Relaxed structures: Ag4Bi4Se7S

One point defect at a time was put into Ag4Bi4Se7S: Ag vacancy (next to 1 S and 5 Se); Se-on-Bi antisite (next to 1 S and 5 Se); Ag interstitial. The perfect cell has 32 atoms. Its lattice was held, and the atoms relaxed.

A neutral Ag vacancy (next to 1 S and 5 Se) in Ag4Bi4Se7S (R3m), 32-atom cell, relaxed in PBEsol:
31
Lattice="-4.114 7.1257 0 4.114 7.1257 0 4.114 -2.3752 -12.8035" pbc="T T T"
Ag 0 4.752 -12.777
Se 2.089 5.984 -11.352
Se 6.139 5.984 -11.352
Se 4.114 2.506 -11.296
Se 4.114 9.533 -11.317
Bi 4.114 0.029 -9.586
Bi 2.043 3.577 -9.561
Bi 4.114 7.145 -9.565
Bi 2.071 10.703 -9.561
S 0 4.919 -8.006
Se 2.095 1.204 -7.876
Se 2.019 8.33 -7.876
Se 4.114 4.796 -7.811
Ag -1.979 5.879 -6.456
Ag 1.979 5.879 -6.456
Ag 0 9.496 -6.382
Se 2.083 3.534 -4.891
Se 4.114 7.013 -4.871
Se 0 7.076 -4.941
Se 2.031 10.66 -4.891
Bi 0 4.728 -3.187
Bi -2.057 8.305 -3.195
Bi 2.057 8.305 -3.195
Bi 0 11.831 -3.201
S 0 9.403 -1.557
Se 0 2.343 -1.436
Se -2.041 5.888 -1.418
Se 2.041 5.888 -1.418
Ag 0 7.2 -0.065
Ag -1.988 10.65 -0.048
Ag 1.988 10.65 -0.048

A neutral Se-on-Bi antisite (next to 1 S and 5 Se) in Ag4Bi4Se7S (R3m), 32-atom cell, relaxed in PBEsol:
32
Lattice="-4.114 7.1257 0 4.114 7.1257 0 4.114 -2.3752 -12.8035" pbc="T T T"
Se 4.227 2.309 -11.278
Se 6.234 5.833 -11.323
Se 2.124 5.882 -11.32
Se 4.203 9.408 -11.331
Bi 2.035 3.528 -9.603
Bi 0.017 7.109 -9.585
Bi 4.11 7.088 -9.575
Bi 2.074 10.694 -9.548
S 0.111 4.634 -7.963
Se 2.087 1.138 -7.857
Se 4.229 4.684 -7.751
Se 2.114 8.193 -7.83
Ag -0.006 2.462 -6.452
Ag 1.934 5.925 -6.397
Ag 2.036 12.952 -6.388
Ag -0.028 9.429 -6.339
Se -0.315 7.081 -4.996
Se 1.993 3.681 -4.915
Se 1.973 10.546 -4.799
Se 3.84 7.393 -4.708
Se 2.111 8.301 -3.257
Bi -0.015 4.768 -3.179
Bi -2.064 8.353 -3.127
Bi -0.004 11.809 -3.144
Se 1.963 6.173 -1.588
S -0.071 9.639 -1.539
Se 0.035 2.571 -1.355
Se -2.127 6.045 -1.419
Ag 2.128 3.625 -0.111
Ag 0.008 7.245 -0.083
Ag 2.004 10.628 -0.091
Ag 4.09 7.177 -0.049

A neutral Ag interstitial in Ag4Bi4Se7S (R3m), 32-atom cell, relaxed in PBEsol:
33
Lattice="-4.114 7.1257 0 4.114 7.1257 0 4.114 -2.3752 -12.8035" pbc="T T T"
Ag 0.055 4.782 -12.77
Ag 4.194 7.172 -12.452
Se 2.086 5.955 -11.288
Se 6.28 5.954 -11.279
Se 4.182 9.588 -11.279
Se 4.188 2.418 -11.088
Bi 2.088 3.619 -9.496
Bi 0.064 7.124 -9.496
Bi 2.159 10.747 -9.491
Bi 4.175 7.161 -9.426
S 0.07 4.791 -7.882
Se 2.16 1.247 -7.818
Se 4.181 4.746 -7.815
Se 2.087 8.373 -7.815
Ag 0.058 2.484 -6.467
Ag -1.934 5.934 -6.467
Ag 2.054 5.936 -6.467
Ag 0.058 9.534 -6.29
Se 4.167 7.156 -5.105
Se 2.051 3.628 -4.953
Se 0.054 7.088 -4.953
Se 2.164 10.751 -4.949
Bi 2.08 1.201 -3.336
Bi 4.167 4.819 -3.329
Bi 2.143 8.325 -3.329
Bi 0.055 4.782 -3.161
S 0.052 9.531 -2.033
Se 0.054 2.326 -1.514
Se -2.073 6.009 -1.514
Se 2.167 6.002 -1.504
Ag -1.681 3.78 -0.049
Ag 1.821 3.751 -0.05
Ag 0.045 6.828 -0.05
